InPbO2 (P4/mmm)

This crystal was derived from InPbS2 (Pmc21; itself made from InS by substitution) by replacing S by O.

Method
We optimised the atoms and lattice with plane-wave PBEsol in GPAW, keeping the symmetry. For comparison we relaxed it with the machine-learned potential MACE-MPA-0 and r2SCAN (VASP).

Computing times, on virtual CPUs of a shared server
Method | k-points | One run
PBEsol (GPAW) | 11×11×8 | 3.5 min on 2 CPUs
r2SCAN (VASP) | 11×11×8 | not given
MACE-MPA-0 | n/a | under 1 s on 1 CPU
One run is the wall time to compute the 4-atom cell from scratch, at fixed geometry with those k-points, plus any analysis of its bands, orbitals and charges, which differs between methods.

A machine-learned potential finds that this structure, once disturbed, distorts and gains at least 205 meV per atom. The density of states is a broadened average over interpolated bands, and can be 20% or more from the value at the Fermi level itself. The Fermi velocity is from interpolated bands, which at times puts it 10 to 20% too low.

Structure
The crystal is tetragonal (P4/mmm). Its primitive cell in extended XYZ format, in Å:
4
Lattice="3.5624 0 0 0 3.5624 0 0 0 5.051" pbc="T T T"
O 0 0 3.788
O 1.781 1.781 1.263
In 0 0 1.263
Pb 1.781 1.781 3.788

Stability
At 0 K, MACE-MPA-0 finds it unstable, with imaginary vibration at the zone centre (down to 241i cm⁻¹).

Properties
Formation energy (eV/atom): PBEsol gives −0.865, MACE-MPA-0 gives −1.000
Volume per atom (Å³): PBEsol gives 16.02, MACE-MPA-0 gives 17.00, r2SCAN gives 16.43
Bulk modulus (GPa): MACE-MPA-0 gives 69
Density of states at E_F (states/eV per atom): PBEsol gives 0.31, r2SCAN gives 0.28
Mean Fermi velocity (10⁵ m/s): PBEsol gives 5.0, r2SCAN gives 5.3

It has no band gap in PBEsol, and the states at the Fermi level are mainly O p and In s.